Mn4CrO8 (C2/m)

The starting structure is Materials Project mp-754200.

Method
VASP relaxed the atoms and the lattice in PBE+U, with PBE PAW potentials (O, Cr_pv, Mn_pv), a 520 eV cutoff, Gaussian smearing of 0.05 eV, U = 3.7 eV on Cr d, U = 3.9 eV on Mn d and 5×5×5 k-points along the computed cell's own vectors. r2SCAN was run once at that geometry, with no U, from the same starting spins. Its potential for Cr has the 3p shell in the core. The spins are collinear and spin–orbit coupling is left out, so no moment has an orbital part. An atom's moment is the part within a sphere round it, so the atoms' moments needn't add up to the cell's. In a test, such moments on V to Ni lay typically 0.2 to 0.4 μB from measured ordered moments. In a test, a search of spin orders like the one below ended with antiparallel spins for three in four known antiferromagnets, and with parallel ones for seven in eight ferromagnets.

Computing times, on virtual CPUs of a shared Intel Xeon server
Method | k-points | Work | Runs | Total CPU time
PBE+U (VASP) | 5×5×5 | 1 cell of 13 atoms, relaxed | 6 | 2.6 h
r2SCAN (VASP) | 5×5×5 | 1 cell of 13 atoms, fixed geometry | 1 | 38 min
A total includes any relaxation, mostly from another method's geometry, and further runs for band edges, spin states, other properties or references, whose cells and meshes can differ.

In a metal, r2SCAN tends to overstate moments. The PBE+U formation energy is against the pure elements, each relaxed by the same method but with no U on Cr or Mn. It includes the fitted corrections of Wang et al. (2021) that the Materials Project uses: −0.687 eV for each O, −1.999 eV for each Cr and −1.668 eV for each Mn. In a test on known compounds, such values lay typically 0.05 eV per atom from measured enthalpies, and over 0.18 in one case of ten. It doesn't show whether the crystal is stable against other compounds.

Structure
The crystal is monoclinic, C2/m (No. 12), with a = 10.473 Å, b = 5.836 Å, c = 6.196 Å, β = 123.5°. These and the sites are of the conventional cell, and the computed one has 13 atoms.

Element | Site | Position | Spin moment in PBE+U (μB) | Spin moment in r2SCAN (μB)
O | 4i | 0.7319, 0, 0.1878 | −0.10 | −0.02
O | 8j | 0.4725, 0.2506, 0.1934 | −0.07 | 0.00
O | 4i | 0.2579, 0, 0.2143 | −0.04 | 0.04
Cr | 2b | 0, 1/2, 0 | 2.97 | 2.89
Mn | 2d | 0, 1/2, 1/2 | 4.60 | 4.51
Mn | 2a | 0, 0, 0 | 4.07 | 3.96
Mn | 4e | 1/4, 1/4, 0 | 3.24 | 3.03

Results
Property | Method and value
Net spin moment of the 13-atom cell | PBE+U gives 18.00 μB, r2SCAN gives 17.99 μB
Formation energy | PBE+U gives −1.987 eV/atom
Volume | PBE+U gives 12.15 Å³ per atom

In PBE+U the state given has parallel spins, and no gap or one of under 0.1 eV. Its spins started with sizes of 4 μB on Cr and 5 μB on Mn. The crystal was first relaxed from a start with parallel spins, and two other patterns of signs were then tried at that geometry. The first state is the one given. The nearest other had antiparallel spins that cancel, and lay 8 meV per atom of Cr or Mn above it. So small a difference leaves the true order open. The relaxation kept the symmetry of the atoms and their starting spins. Any distortions of under 0.02 Å were then averaged out.